Relaxed structures: ZrPdSb

Films of ZrPdSb with (001) faces were cut to different thicknesses. Each has the bulk's composition, and bare surfaces. The in-plane lattice was held at the bulk's, and all atoms relaxed.

The (001) surface of ZrPdSb (Pnma), 4.0 Å film, relaxed in r2SCAN:
6
Lattice="6.843 0 0 0 4.3329 0 0 0 16.0956" pbc="T T F"
Sb 5.416 1.083 6.643
Zr 3.044 3.25 7.135
Pd 1.012 1.083 7.942
Pd 5.831 3.25 8.153
Zr 3.799 1.083 8.961
Sb 1.427 3.25 9.453

The (001) surface of ZrPdSb (Pnma), 4.0 Å film, relaxed in PBEsol:
6
Lattice="6.7662 0 0 0 4.3011 0 0 0 16.0956" pbc="T T F"
Sb 5.379 1.075 6.625
Zr 2.981 3.226 7.148
Pd 1.023 1.075 7.912
Pd 5.743 3.226 8.184
Zr 3.786 1.075 8.948
Sb 1.387 3.226 9.47

The (001) surface of ZrPdSb (Pnma), 7.9 Å film, relaxed in r2SCAN:
12
Lattice="6.843 0 0 0 4.3329 0 0 0 20.0573" pbc="T T F"
Zr 3.313 3.25 6.785
Sb 5.479 1.083 6.905
Pd 1.648 1.083 7.255
Pd 5.425 3.25 8.568
Sb 1.283 3.25 8.928
Zr 3.38 1.083 9.51
Zr 6.802 1.083 10.547
Sb 4.704 3.25 11.129
Pd 2.004 3.25 11.49
Pd 5.07 1.083 12.802
Sb 2.057 1.083 13.152
Zr 6.735 3.25 13.272

The (001) surface of ZrPdSb (Pnma), 7.9 Å film, relaxed in PBEsol:
12
Lattice="6.7662 0 0 0 4.3011 0 0 0 20.0573" pbc="T T F"
Zr 3.269 3.226 6.818
Sb 5.467 1.075 6.957
Pd 1.608 1.075 7.283
Pd 5.354 3.226 8.593
Sb 1.262 3.226 8.921
Zr 3.338 1.075 9.533
Zr 6.721 1.075 10.525
Sb 4.645 3.226 11.136
Pd 1.971 3.226 11.464
Pd 4.991 1.075 12.774
Sb 2.084 1.075 13.101
Zr 6.652 3.226 13.239

The (001) surface of ZrPdSb (Pnma), 11.9 Å film, relaxed in r2SCAN:
18
Lattice="6.843 0 0 0 4.3329 0 0 0 24.0189" pbc="T T F"
Zr 3.506 3.25 6.762
Sb 5.726 1.083 6.893
Pd 1.853 1.083 7.261
Pd 5.627 3.25 8.555
Sb 1.51 3.25 8.945
Zr 3.655 1.083 9.444
Zr 0.127 1.083 10.436
Sb 5.051 3.25 11.16
Pd 2.381 3.25 11.451
Pd 4.462 1.083 12.568
Sb 1.792 1.083 12.858
Zr 6.716 3.25 13.583
Zr 3.188 3.25 14.575
Sb 5.333 1.083 15.074
Pd 1.216 1.083 15.464
Pd 4.99 3.25 16.758
Sb 1.117 3.25 17.126
Zr 3.337 1.083 17.257

The (001) surface of ZrPdSb (Pnma), 11.9 Å film, relaxed in PBEsol:
18
Lattice="6.7662 0 0 0 4.3011 0 0 0 24.0189" pbc="T T F"
Zr 3.455 3.226 6.808
Sb 5.69 1.075 6.953
Pd 1.807 1.075 7.303
Pd 5.554 3.226 8.591
Sb 1.48 3.226 8.952
Zr 3.598 1.075 9.48
Zr 0.12 1.075 10.448
Sb 4.986 3.226 11.17
Pd 2.329 3.226 11.448
Pd 4.437 1.075 12.571
Sb 1.78 1.075 12.849
Zr 6.646 3.226 13.571
Zr 3.168 3.226 14.539
Sb 5.286 1.075 15.067
Pd 1.212 1.075 15.428
Pd 4.959 3.226 16.716
Sb 1.077 3.226 17.066
Zr 3.311 1.075 17.21

The (001) surface of ZrPdSb (Pnma), 15.8 Å film, relaxed in r2SCAN:
24
Lattice="6.843 0 0 0 4.3329 0 0 0 27.9806" pbc="T T F"
Zr 3.388 3.25 6.744
Sb 5.619 1.083 6.889
Pd 1.753 1.083 7.235
Pd 5.499 3.25 8.544
Sb 1.382 3.25 8.917
Zr 3.52 1.083 9.431
Zr 0.008 1.083 10.411
Sb 4.918 3.25 11.144
Pd 2.243 3.25 11.425
Pd 4.419 1.083 12.582
Sb 1.701 1.083 12.842
Zr 6.609 3.25 13.553
Zr 3.187 3.25 14.427
Sb 5.123 1.083 15.139
Pd 0.997 1.083 15.398
Pd 5.664 3.25 16.555
Sb 1.496 3.25 16.836
Zr 3.429 1.083 17.57
Zr 0.098 1.083 18.55
Sb 4.803 3.25 19.063
Pd 2.077 3.25 19.436
Pd 5.175 1.083 20.745
Sb 2.198 1.083 21.092
Zr 6.81 3.25 21.237

The (001) surface of ZrPdSb (Pnma), 15.8 Å film, relaxed in PBEsol:
24
Lattice="6.7662 0 0 0 4.3011 0 0 0 27.9806" pbc="T T F"
Zr 3.345 3.226 6.808
Sb 5.592 1.075 6.964
Pd 1.716 1.075 7.296
Pd 5.438 3.226 8.596
Sb 1.366 3.226 8.946
Zr 3.476 1.075 9.48
Zr 0.008 1.075 10.436
Sb 4.863 3.226 11.167
Pd 2.204 3.226 11.447
Pd 4.374 1.075 12.585
Sb 1.681 1.075 12.855
Zr 6.534 3.226 13.555
Zr 3.151 3.226 14.425
Sb 5.064 1.075 15.126
Pd 0.991 1.075 15.396
Pd 5.587 3.226 16.533
Sb 1.48 3.226 16.814
Zr 3.391 1.075 17.545
Zr 0.093 1.075 18.501
Sb 4.749 3.226 19.034
Pd 2.055 3.226 19.384
Pd 5.099 1.075 20.685
Sb 2.209 1.075 21.017
Zr 6.728 3.226 21.173
